Relaxed structures: Fe5Si

Films of Fe5Si with (10-10) faces were cut to different thicknesses. Each has the bulk's composition, and bare surfaces. The in-plane lattice was held at the bulk's, and all atoms relaxed.

The (10-10) surface of Fe5Si (P-3m1), 6.8 Å film, spin-polarized, relaxed in PBEsol:
12
Lattice="3.9255 0 0 0 4.8131 0 0 0 18.6654" pbc="T T F"
Fe 0 0.961 6.588
Fe 0 3.357 6.634
Si 1.963 2.319 7.541
Fe 1.963 4.724 7.552
Fe 0 1.622 8.786
Fe 0 4.023 8.822
Fe 1.963 0.79 9.843
Fe 1.963 3.191 9.879
Fe 0 0.089 11.113
Si 0 2.494 11.124
Fe 1.963 1.456 12.031
Fe 1.963 3.852 12.077

The (10-10) surface of Fe5Si (P-3m1), 10.2 Å film, spin-polarized, relaxed in PBEsol:
18
Lattice="3.9255 0 0 0 4.8131 0 0 0 22.0647" pbc="T T F"
Fe 0 0.959 6.566
Fe 0 3.362 6.622
Si 1.963 2.353 7.566
Fe 1.963 4.751 7.563
Fe 0 1.6 8.763
Fe 0 4.011 8.804
Fe 1.963 0.8 9.899
Fe 1.963 3.197 9.886
Fe 0 0 11.032
Si 0 2.407 11.032
Fe 1.963 1.616 12.178
Fe 1.963 4.013 12.166
Fe 0 0.802 13.261
Fe 0 3.213 13.302
Fe 1.963 0.062 14.502
Si 1.963 2.46 14.499
Fe 0 1.451 15.443
Fe 0 3.854 15.499

The (10-10) surface of Fe5Si (P-3m1), 13.6 Å film, spin-polarized, relaxed in PBEsol:
24
Lattice="3.9255 0 0 0 4.8131 0 0 0 25.464" pbc="T T F"
Fe 0 0.953 6.569
Fe 0 3.356 6.621
Si 1.963 2.349 7.565
Fe 1.963 4.748 7.565
Fe 0 1.601 8.763
Fe 0 4.01 8.806
Fe 1.963 0.801 9.892
Fe 1.963 3.199 9.885
Fe 0 0.014 11.039
Si 0 2.418 11.04
Fe 1.963 1.6 12.165
Fe 1.963 4.005 12.159
Fe 0 0.808 13.305
Fe 0 3.213 13.299
Si 1.963 2.395 14.424
Fe 1.963 4.8 14.424
Fe 0 1.614 15.579
Fe 0 4.012 15.572
Fe 1.963 0.803 16.658
Fe 1.963 3.212 16.701
Fe 0 0.066 17.899
Si 0 2.464 17.899
Fe 1.963 1.457 18.843
Fe 1.963 3.86 18.895
